Crystal record: Sn2CdZnSe4 (I-42m)

This crystal was derived from Mg2CdZnSe4 (I-42m) by replacing Mg by Sn.

Method
The geometry is from r2SCAN (VASP, 450 eV cutoff) under symmetry constraints. Single-point runs followed with the hybrid HSE06 (VASP). Values from PBEsol (Quantum ESPRESSO) and the machine-learned potential PET-OMat-S follow a separate relaxation.

Computing times, on virtual CPUs of a shared AMD EPYC server
Method | k-points | One run
r2SCAN (VASP) | 9×9×9 | not given
r2SCAN (GPAW) | 9×9×9 | 16 min on 8 CPUs
PBEsol (Quantum ESPRESSO) | 9×9×9 | not given
GLLB-SC (GPAW) | 9×9×9 | 2.8 min on 8 CPUs
revM06 (VASP) | 3×3×3 | not given
HSE06 (VASP) | 8×8×8 | not given
PET-OMat-S | n/a | under 1 s on 1 CPU
One run is the wall time to compute the 8-atom cell from scratch, at fixed geometry with those k-points, plus any analysis of its bands, orbitals and charges, which differs between methods. HSE06 (VASP) takes its exact exchange from every second k-point along each axis. Semilocal runs correct the energies, forces and stresses of revM06 (VASP) for a coarse k-mesh, and a single run's time leaves them out.

A machine-learned potential finds that this structure, once disturbed, distorts and gains at least 90 meV per atom.

Properties
Property | r2SCAN | HSE06 | PBEsol | PET-OMat-S
Band gap (eV) | 0.44 | 0.82 | 0.12 | n/a
Formation energy (eV/atom) | −0.396 | n/a | −0.301 | −0.386
Volume per atom (Å³) | 31.33 | n/a | 30.48 | 32.45
Harmonic-mean electron mass (m_e) | 0.302 | n/a | n/a | n/a

In r2SCAN the gap is indirect; the valence edge is mainly Se p and Sn s. VdW-DF2 in the program VASP disagrees on the volume per atom, giving 34.98 Å³.

Stability
At 0 K, PET-OMat-S finds it unstable against strain.

Structure
The crystal is tetragonal (I-42m). Its primitive cell in extended XYZ format, in Å:
8
Lattice="-3.0671 3.0671 6.6609 3.0671 -3.0671 6.6609 3.0671 3.0671 -6.6609" pbc="T T T"
Sn 3.067 0 3.33
Sn 0 3.067 3.33
Zn 0 0 6.661
Se 1.447 -1.447 5.26
Se 1.62 1.62 1.401
Se -1.447 1.447 5.26
Se 1.447 1.447 8.062
Cd 0 0 0

Zn has 4 Se at 2.48 Å; Cd has 4 Se at 2.69 Å; Sn has 4 Se at 2.91 Å.